Crystal record: BaInP (Pnma)

The starting structure is a calculated one from the Alexandria database (agm005620364).

Structure relaxed by r2SCAN in our DFT code. Also run on that structure: the hybrid HSE06 (our DFT code). Relaxed separately: PBEsol (our DFT code) and the machine-learned potential PET-OMat-S.

Computing times, on virtual CPUs of a shared AMD EPYC server
Method | k-points | One run
r2SCAN (our DFT code) | 5×7×4 | 2.1 min on 1 CPU
r2SCAN (VASP) | 5×7×4 | not given
PBEsol (our DFT code) | 5×7×4 | 73 s on 1 CPU
r2SCAN+SOC (our DFT code) | 5×7×4 | 88 s on 4 CPUs
HSE06 (our DFT code) | 5×7×4 | 83 s on 8 CPUs
PET-OMat-S | n/a | under 1 s on 1 CPU
One run is the wall time to compute the 12-atom cell from scratch, at fixed geometry with those k-points, plus any analysis of its bands, orbitals and charges, which differs between methods.

The formation energy's elemental references include orthorhombic P. HSE06 tends to make a metal's bands too wide and its moments too large, so a GGA is often nearer to measurement. The density of states is a broadened average over interpolated bands, and can be 20% or more from the value at the Fermi level itself.

data_BaInP
_symmetry_space_group_name_H-M 'Pnma'
_symmetry_Int_Tables_number 62
_cell_length_a 7.713
_cell_length_b 5.031
_cell_length_c 9.416
_cell_angle_alpha 90
_cell_angle_beta 90
_cell_angle_gamma 90
loop_
_atom_site_label
_atom_site_fract_x
_atom_site_fract_y
_atom_site_fract_z
P1 0.1588 0.25 0.1797
In1 0.4906 0.25 0.0798
Ba1 0.131 0.25 0.8398

Formation energy (eV/atom): r2SCAN gives −0.960, PBEsol gives −0.798, PET-OMat-S gives −0.761
Volume per atom (Å³): r2SCAN gives 30.45, PBEsol gives 29.15, PET-OMat-S gives 31.11
Bulk modulus (GPa): PBEsol gives 43, PET-OMat-S gives 38
Density of states within 0.4 eV of E_F (states/eV per atom): r2SCAN gives 0.17, HSE06 gives 0.13, PBEsol gives 0.21
Shear modulus (GPa): PBEsol gives 26, PET-OMat-S gives 22
Debye temperature from elasticity (K): PBEsol gives 235, PET-OMat-S gives 218
Highest phonon at Γ (cm⁻¹): PBEsol gives 297, PET-OMat-S gives 272

It has no band gap in r2SCAN. It has none in HSE06 either.

At 0 K, PBEsol finds no imaginary vibration at the zone centre.